Relaxed structures: Rb2RuCl4Br2

Films of Rb2RuCl4Br2 with (100) faces were cut to different thicknesses. Each has the bulk's composition, and bare surfaces. Indices refer to the conventional cell of the ordered crystal (I4/mmm). On the cubic axes of the simpler crystal in which Cl and Br aren't told apart, (100) is of the type {110}. The in-plane lattice was held at the bulk's, and all atoms relaxed.

Rb2RuCl4Br2 (I4/mmm), spin-polarized, relaxed in r2SCAN:
{"group": "I4/mmm", "cell": {"a": 7.192, "c": 10.107}, "sites": [["Br", "4e", 0, 0, 0.2473], ["Cl", "8h", 0.2298, 0.2298, 0], ["Rb", "4d", 0, 0.5, 0.25], ["Ru", "2a", 0, 0, 0]]}

The (100) surface of Rb2RuCl4Br2 (I4/mmm), 3.6 Å film, spin-polarized, relaxed in r2SCAN:
9
Lattice="7.1918 0 0 0 10.1073 0 0 0 16.2827" pbc="T T F"
Cl 1.94 5.054 6.483
Cl 5.252 5.054 6.483
Br 3.596 2.538 8.141
Rb 0 2.96 8.141
Ru 3.596 5.054 8.141
Rb 0 7.148 8.141
Br 3.596 7.57 8.141
Cl 1.94 5.054 9.799
Cl 5.252 5.054 9.799

The (100) surface of Rb2RuCl4Br2 (I4/mmm), 3.6 Å film, spin-polarized, relaxed in PBEsol:
9
Lattice="7.1235 0 0 0 9.8474 0 0 0 16.2827" pbc="T T F"
Cl 1.914 4.924 6.5
Cl 5.209 4.924 6.5
Br 3.562 2.443 8.141
Rb 0 2.882 8.141
Ru 3.562 4.924 8.141
Rb 0 6.966 8.141
Br 3.562 7.404 8.141
Cl 1.914 4.924 9.783
Cl 5.209 4.924 9.783

The (100) surface of Rb2RuCl4Br2 (I4/mmm), 7.1 Å film, spin-polarized, relaxed in r2SCAN:
18
Lattice="7.1918 0 0 0 10.1073 0 0 0 19.8445" pbc="T T F"
Cl 1.9 5.054 6.524
Cl 5.292 5.054 6.524
Br 3.596 2.545 8.062
Ru 3.596 5.054 8.095
Br 3.596 7.562 8.062
Rb 0 2.74 8.3
Rb 0 7.367 8.3
Cl 1.982 5.054 9.834
Cl 5.21 5.054 9.834
Cl 1.614 0 10.01
Cl 5.578 0 10.01
Rb 3.596 2.314 11.544
Rb 3.596 7.794 11.544
Ru 0 0 11.749
Br 0 2.508 11.783
Br 0 7.599 11.783
Cl 1.696 0 13.32
Cl 5.496 0 13.32

The (100) surface of Rb2RuCl4Br2 (I4/mmm), 7.1 Å film, spin-polarized, relaxed in PBEsol:
18
Lattice="7.1235 0 0 0 9.8474 0 0 0 19.8445" pbc="T T F"
Cl 1.872 4.924 6.609
Cl 5.252 4.924 6.609
Br 3.562 2.45 8.109
Br 3.562 7.398 8.109
Ru 3.562 4.924 8.172
Rb 0 2.674 8.312
Rb 0 7.174 8.312
Cl 1.961 4.924 9.885
Cl 5.162 4.924 9.885
Cl 1.6 0 9.96
Cl 5.523 0 9.96
Rb 3.562 2.25 11.533
Rb 3.562 7.597 11.533
Ru 0 0 11.673
Br 0 2.474 11.736
Br 0 7.373 11.736
Cl 1.69 0 13.235
Cl 5.433 0 13.235

The (100) surface of Rb2RuCl4Br2 (I4/mmm), 10.7 Å film, spin-polarized, relaxed in r2SCAN:
27
Lattice="7.1918 0 0 0 10.1073 0 0 0 23.4063" pbc="T T F"
Cl 1.909 5.054 6.465
Cl 5.283 5.054 6.465
Ru 3.596 5.054 8.049
Br 3.596 2.546 8.059
Br 3.596 7.561 8.059
Rb 0 2.753 8.226
Rb 0 7.354 8.226
Cl 1.969 5.054 9.769
Cl 5.223 5.054 9.769
Cl 1.641 0 10.038
Cl 5.551 0 10.038
Ru 0 0 11.703
Br 0 2.506 11.703
Rb 3.596 2.551 11.703
Br 0 7.601 11.703
Rb 3.596 7.556 11.703
Cl 1.641 0 13.368
Cl 5.551 0 13.368
Cl 1.969 5.054 13.637
Cl 5.223 5.054 13.637
Rb 0 2.753 15.18
Rb 0 7.354 15.18
Br 3.596 2.546 15.347
Br 3.596 7.561 15.347
Ru 3.596 5.054 15.357
Cl 1.909 5.054 16.942
Cl 5.283 5.054 16.942

The (100) surface of Rb2RuCl4Br2 (I4/mmm), 10.7 Å film, spin-polarized, relaxed in PBEsol:
27
Lattice="7.1235 0 0 0 9.8474 0 0 0 23.4063" pbc="T T F"
Cl 1.88 4.924 6.557
Cl 5.244 4.924 6.557
Br 3.562 2.451 8.115
Ru 3.562 4.924 8.13
Br 3.562 7.396 8.115
Rb 0 2.667 8.283
Rb 0 7.18 8.283
Cl 1.947 4.924 9.822
Cl 5.176 4.924 9.822
Cl 1.633 0 10.048
Cl 5.491 0 10.048
Ru 0 0 11.703
Rb 3.562 2.437 11.703
Br 0 2.473 11.703
Br 0 7.375 11.703
Rb 3.562 7.41 11.703
Cl 1.633 0 13.358
Cl 5.491 0 13.358
Cl 1.947 4.924 13.584
Cl 5.176 4.924 13.584
Rb 0 2.667 15.123
Rb 0 7.18 15.123
Br 3.562 2.451 15.292
Ru 3.562 4.924 15.276
Br 3.562 7.396 15.292
Cl 1.88 4.924 16.85
Cl 5.244 4.924 16.85

The (100) surface of Rb2RuCl4Br2 (I4/mmm), 14.2 Å film, spin-polarized, relaxed in r2SCAN:
36
Lattice="7.1918 0 0 0 10.1073 0 0 0 26.9681" pbc="T T F"
Cl 1.907 5.054 6.447
Cl 5.284 5.054 6.447
Br 3.596 2.546 8.034
Ru 3.596 5.054 8.029
Br 3.596 7.561 8.034
Rb 0 2.75 8.214
Rb 0 7.357 8.214
Cl 1.97 5.054 9.752
Cl 5.222 5.054 9.752
Cl 1.635 0 9.99
Cl 5.557 0 9.99
Ru 0 0 11.665
Br 0 2.505 11.699
Rb 3.596 2.539 11.653
Br 0 7.602 11.699
Rb 3.596 7.568 11.653
Cl 1.654 0 13.312
Cl 5.538 0 13.312
Cl 1.942 5.054 13.656
Cl 5.25 5.054 13.656
Rb 0 2.514 15.316
Br 3.596 2.548 15.269
Ru 3.596 5.054 15.303
Rb 0 7.593 15.316
Br 3.596 7.559 15.269
Cl 1.961 5.054 16.978
Cl 5.231 5.054 16.978
Cl 1.626 0 17.216
Cl 5.566 0 17.216
Rb 3.596 2.304 18.754
Rb 3.596 7.803 18.754
Ru 0 0 18.939
Br 0 2.507 18.934
Br 0 7.6 18.934
Cl 1.688 0 20.521
Cl 5.503 0 20.521

The (100) surface of Rb2RuCl4Br2 (I4/mmm), 14.2 Å film, spin-polarized, relaxed in PBEsol:
36
Lattice="7.1235 0 0 0 9.8474 0 0 0 26.9681" pbc="T T F"
Cl 1.88 4.924 6.568
Cl 5.244 4.924 6.568
Br 3.562 2.452 8.12
Ru 3.562 4.924 8.142
Br 3.562 7.395 8.12
Rb 0 2.665 8.287
Rb 0 7.182 8.287
Cl 1.948 4.924 9.834
Cl 5.176 4.924 9.834
Cl 1.627 0 10.006
Cl 5.497 0 10.006
Ru 0 0 11.667
Br 0 2.472 11.708
Rb 3.562 2.45 11.704
Br 0 7.376 11.708
Rb 3.562 7.397 11.704
Cl 1.648 0 13.302
Cl 5.476 0 13.302
Cl 1.914 4.924 13.666
Cl 5.209 4.924 13.666
Rb 0 2.473 15.264
Br 3.562 2.452 15.26
Ru 3.562 4.924 15.301
Rb 0 7.374 15.264
Br 3.562 7.395 15.26
Cl 1.935 4.924 16.962
Cl 5.189 4.924 16.962
Cl 1.614 0 17.134
Cl 5.509 0 17.134
Rb 3.562 2.258 18.681
Rb 3.562 7.589 18.681
Ru 0 0 18.826
Br 0 2.472 18.848
Br 0 7.376 18.848
Cl 1.682 0 20.4
Cl 5.441 0 20.4
